Relaxed structures: MgSiO3

In MgSiO3, one Si atom in 12 was replaced by Ge or Sb. All runs used one cell of 60 atoms, in which the atoms and the lattice relaxed.

Sb substituting for Si in MgSiO3 (C2/c), 1 in 12, spin-polarized, relaxed in r2SCAN:
60
Lattice="-5.8322 4.3971 5.0231 -5.8597 -4.4542 5.0424 8.3115 0.0153 4.8802" pbc="T T T"
O -1.594 0.809 1.841
O 0.433 -0.806 3.154
Si 2.005 -0.787 3.551
Mg -0.817 0.846 3.721
Si -3.726 -0.807 3.995
O -2.13 -0.824 4.286
O -2.085 2.35 4.308
O 2.261 0.486 4.607
O -4.555 -0.559 5.425
O -0.051 -2.272 5.474
O -0.132 0.788 5.637
O -4.87 -3.645 5.739
O -4.816 2.044 5.676
O 4.72 -0.667 5.843
Si 1.441 0.785 6.044
Si -3.288 -3.637 6.103
Mg 3.304 -2.061 6.225
Mg -1.383 -0.882 6.195
Mg -1.453 2.296 6.167
Mg -6.166 -2.101 6.276
Mg -6.071 3.536 6.273
Si -4.258 0.753 6.416
Si 5.102 0.795 6.508
O -2.691 -2.339 6.801
O -2.675 0.754 6.759
O -7.357 2.021 6.835
O 2.047 2.066 6.775
O 1.699 -0.5 7.102
O -2.989 3.932 7.148
O -7.717 -0.531 7.2
O -0.454 -3.74 7.545
O -5.067 0.47 7.847
O 4.308 0.616 7.982
O -0.652 2.13 7.97
O -5.409 -2.118 8.139
O 3.988 -2.062 8.13
O -0.703 -0.84 8.148
Si 0.874 -0.822 8.527
Si -8.548 -0.82 8.632
Mg 2.757 -3.574 8.671
Mg -1.955 -2.373 8.684
Mg -1.989 0.773 8.7
Mg -6.696 2.044 8.705
Mg 2.821 2.029 8.657
Si -4.804 -0.838 8.86
Sb -0.279 3.698 8.932
O 1.61 3.614 9.234
O 1.443 -2.118 9.264
O -3.225 -0.857 9.253
O -3.165 2.343 9.286
O 1.151 0.447 9.588
O -8.295 0.452 9.693
O -5.619 -0.493 10.265
O -1.3 -2.463 10.635
O -1.251 0.765 10.638
Si 0.328 0.753 11.013
Mg -2.544 -0.903 11.2
Si -5.336 0.83 11.241
O -3.783 0.785 11.721
O -1.81 -0.829 13.122

Sb substituting for Si in MgSiO3 (C2/c), 1 in 12, spin-polarized, relaxed in PBEsol:
60
Lattice="-5.8125 4.4135 5.0096 -5.8372 -4.4609 5.0232 8.3233 0.0159 4.9129" pbc="T T T"
O -1.576 0.815 1.833
O 0.444 -0.81 3.16
Si 2.024 -0.787 3.55
Mg -0.804 0.845 3.718
Si -3.711 -0.807 3.99
O -2.107 -0.824 4.283
O -2.071 2.358 4.299
O 2.294 0.506 4.594
O -4.546 -0.564 5.43
O -0.036 -2.281 5.484
O -0.113 0.789 5.63
O -4.848 -3.647 5.725
O -4.794 2.056 5.668
O 4.719 -0.649 5.866
Si 1.465 0.794 6.043
Si -3.258 -3.638 6.083
Mg 3.306 -2.048 6.247
Mg -1.359 -0.876 6.196
Mg -1.434 2.324 6.159
Mg -6.135 -2.078 6.258
Mg -6.046 3.557 6.262
Si -4.238 0.762 6.417
Si 5.124 0.813 6.532
O -2.664 -2.339 6.796
O -2.648 0.758 6.756
O -7.333 2.039 6.817
O 2.076 2.072 6.79
O 1.733 -0.51 7.092
O -2.947 3.934 7.121
O -7.675 -0.532 7.157
O -0.446 -3.732 7.596
O -5.052 0.49 7.861
O -0.605 2.104 7.944
O 4.33 0.631 8.017
O -5.38 -2.114 8.129
O 4.013 -2.064 8.149
O -0.681 -0.838 8.151
Si 0.904 -0.819 8.53
Si -8.51 -0.815 8.596
Mg 2.784 -3.58 8.69
Mg -1.93 -2.389 8.687
Mg -1.96 0.776 8.698
Mg -6.665 2.034 8.694
Mg 2.844 2.023 8.68
Si -4.779 -0.834 8.868
Sb -0.246 3.668 8.946
O 1.659 3.625 9.249
O 1.478 -2.112 9.279
O -3.192 -0.85 9.257
O -3.118 2.362 9.285
O -8.242 0.475 9.649
O 1.195 0.471 9.579
O -5.601 -0.503 10.288
O -1.253 -2.448 10.633
O -1.221 0.782 10.64
Si 0.366 0.769 11.013
Mg -2.503 -0.893 11.202
Si -5.308 0.838 11.258
O -3.744 0.792 11.728
O -1.767 -0.82 13.122
